TbFe6Al6 (Immm)

The starting structure is Materials Project mp-1217840.

VASP relaxed the atoms and the lattice in PBE, with PBE PAW potentials (Al, Fe_pv, Tb_3), a 520 eV cutoff, Gaussian smearing of 0.1 eV and 6×6×6 k-points along the computed cell's own vectors. The spins are collinear and spin–orbit coupling is left out, so no moment has an orbital part. An atom's moment is the part within a sphere round it, so the atoms' moments needn't add up to the cell's. In a test, such moments on V to Ni lay typically 0.2 to 0.4 μB from measured ordered moments. In a test, a search of spin orders like the one below ended with antiparallel spins for three in four known antiferromagnets, and with parallel ones for seven in eight ferromagnets.

Computing times, on virtual CPUs of a shared server
Method | k-points | Work | Runs | Total CPU time
PBE (VASP) | 6×6×6 | 1 cell of 13 atoms, relaxed | 6 | 4.6 h
A total includes any relaxation, mostly from another method's geometry, and further runs for band edges, spin states, other properties or references, whose cells and meshes can differ.

The 4f electrons of Tb are frozen in the core, as in Tb³⁺, so no computed moment includes theirs. By Hund's rules the free ion has 9 μB, from spin and orbit together, and a crystal's field can lower that. The PBE formation energy is against the pure elements, each relaxed by the same method, and has no fitted corrections. In a test on known compounds, such values lay typically 0.05 eV per atom from measured enthalpies, and over 0.18 in one case of ten. It doesn't show whether the crystal is stable against other compounds.

Property | Method and value
Net spin moment of the 13-atom cell, without the 4f electrons of Tb | PBE gives 10.03 μB
Formation energy | PBE gives −0.380 eV/atom
Volume | PBE gives 14.11 Å³ per atom

In PBE the state given has parallel spins, and no gap or one of under 0.1 eV. Its spins started with sizes of 3 μB on Fe. The crystal was first relaxed from a start with parallel spins, and two other patterns of signs were then tried at that geometry. The first state is the one given. The nearest other had antiparallel spins that cancel, and lay 16 meV per atom of Fe above it. An order that wasn't tried may lie lower. The relaxation kept the symmetry of the atoms and their starting spins. Any distortions of under 0.02 Å were then averaged out.

The crystal is orthorhombic, Immm (No. 71), with a = 4.989 Å, b = 8.513 Å, c = 8.637 Å. These and the sites are of the conventional cell, and the computed one has 13 atoms.

Element | Site | Position | Spin moment in PBE, without the 4f electrons of Tb (μB)
Al | 4i | 0, 0, 0.3466 | −0.04
Al | 4g | 0, 0.3374, 0 | −0.03
Al | 4j | 1/2, 0, 0.1927 | −0.04
Fe | 8k | 1/4, 1/4, 1/4 | 1.78
Fe | 4h | 1/2, 0.2407, 0 | 1.87
Tb | 2a | 0, 0, 0 | −0.23